Relaxed structures: Ti3MoPt

Films of Ti3MoPt with (001) faces were cut to different thicknesses. Each has the bulk's composition, and bare surfaces. Indices refer to the conventional cell of the ordered crystal (Cmcm). On the tetragonal axes of the simpler crystal in which Mo and Pt aren't told apart, (001) is of the type {110}. The in-plane lattice was held at the bulk's, and all atoms relaxed.

The (001) surface of Ti3MoPt (Cmcm), 4.4 Å film, relaxed in r2SCAN:
10
Lattice="8.2512 0.0044 0 -1.1904 4.265 0 0 0 15.1973" pbc="T T F"
Mo 2.319 0.647 6.585
Pt 5.363 1.497 6.556
Ti 0.295 2.381 6.578
Ti 3.288 3.216 6.575
Ti 6.155 4.017 6.586
Ti 0.905 0.253 8.611
Ti 3.773 1.053 8.622
Ti 6.765 1.888 8.619
Pt 1.698 2.772 8.641
Mo 4.742 3.622 8.613

The (001) surface of Ti3MoPt (Cmcm), 4.4 Å film, relaxed in PBEsol:
10
Lattice="8.171 0 0 -1.1811 4.2317 0 0 0 15.1973" pbc="T T F"
Mo 2.291 0.639 6.608
Pt 5.32 1.485 6.55
Ti 0.281 2.359 6.574
Ti 3.253 3.188 6.584
Ti 6.11 3.986 6.583
Ti 0.88 0.246 8.614
Ti 3.737 1.043 8.614
Ti 6.709 1.873 8.623
Pt 1.67 2.747 8.647
Mo 4.699 3.592 8.589

The (001) surface of Ti3MoPt (Cmcm), 6.6 Å film, relaxed in r2SCAN:
15
Lattice="8.2512 0.0044 0 -1.1904 4.265 0 0 0 17.3945" pbc="T T F"
Ti 0.336 2.392 6.489
Ti 3.252 3.206 6.5
Ti 6.167 4.02 6.55
Mo 2.291 0.64 6.568
Pt 5.363 1.497 6.619
Ti 0.81 0.226 8.697
Ti 3.769 1.052 8.697
Ti 6.854 1.913 8.697
Pt 1.689 2.77 8.697
Mo 4.75 3.624 8.697
Mo 2.291 0.64 10.827
Pt 5.363 1.497 10.776
Ti 6.167 4.02 10.845
Ti 0.336 2.392 10.905
Ti 3.252 3.206 10.894

The (001) surface of Ti3MoPt (Cmcm), 6.6 Å film, relaxed in PBEsol:
15
Lattice="8.171 0 0 -1.1811 4.2317 0 0 0 17.3945" pbc="T T F"
Ti 0.32 2.37 6.49
Ti 3.212 3.177 6.521
Mo 2.265 0.632 6.584
Pt 5.317 1.484 6.624
Ti 6.118 3.988 6.559
Ti 0.796 0.222 8.697
Ti 3.735 1.042 8.697
Ti 6.793 1.896 8.697
Pt 1.662 2.745 8.697
Mo 4.713 3.596 8.697
Mo 2.265 0.632 10.81
Pt 5.317 1.484 10.771
Ti 6.118 3.988 10.836
Ti 0.32 2.37 10.904
Ti 3.212 3.177 10.874
